Crystal record: Cd2PbSiAs4 (I-42m)

This crystal was derived from Cd2SnSiAs4 (I-42m) by replacing Sn by Pb.

We optimised the atoms and lattice with plane-wave r2SCAN in VASP, keeping the symmetry. We then ran the hybrid HSE06 (VASP) on the result. For comparison we relaxed it with PBEsol (GPAW) and the machine-learned potential PET-MAD-S 1.6.

Computing times, on virtual CPUs of a shared Intel Xeon server
Method | k-points | One run
r2SCAN (VASP) | 10×10×10 | not given
r2SCAN (GPAW) | 10×10×10 | 5.2 min on 8 CPUs
PBEsol (GPAW) | 10×10×10 | 2.8 min on 6 CPUs
r2SCAN+rVV10 (VASP) | 10×10×10 | not given
MS0 (VASP) | 10×10×10 | not given
HSE06 (VASP) | 8×8×8 | not given
PET-MAD-S 1.6 | n/a | under 1 s on 1 CPU
One run is the wall time to compute the 8-atom cell from scratch, at fixed geometry with those k-points, plus any analysis of its bands, orbitals and charges, which differs between methods. HSE06 (VASP) takes its exact exchange from every second k-point along each axis.

HSE06 tends to make a metal's bands too wide and its moments too large, so a GGA is often nearer to measurement. The density of states is a broadened average over interpolated bands, and can be 20% or more from the value at the Fermi level itself.

data_Cd2PbSiAs4
_symmetry_space_group_name_H-M 'I-42m'
_symmetry_Int_Tables_number 121
_cell_length_a 5.95
_cell_length_b 5.95
_cell_length_c 12.174
_cell_angle_alpha 90
_cell_angle_beta 90
_cell_angle_gamma 90
loop_
_atom_site_label
_atom_site_fract_x
_atom_site_fract_y
_atom_site_fract_z
Si1 0 0 0.5
As1 0.2796 0.2796 0.1215
Cd1 0 0.5 0.25
Pb1 0 0 0

At 0 K, PET-MAD-S 1.6 finds no imaginary vibration in a supercell of 64 atoms.

Property | r2SCAN | HSE06 | PBEsol | PET-MAD-S 1.6
Formation energy (eV/atom) | −0.106 | n/a | 0.009 | −0.111
Volume per atom (Å³) | 26.93 | n/a | 26.45 | 26.87
Bulk modulus (GPa) | n/a | n/a | n/a | 56
Density of states at E_F (states/eV per atom) | 0.17 | 0.07 | 0.20 | n/a

It has no band gap in r2SCAN, and the states at the Fermi level are mainly As p. It has none in HSE06 either.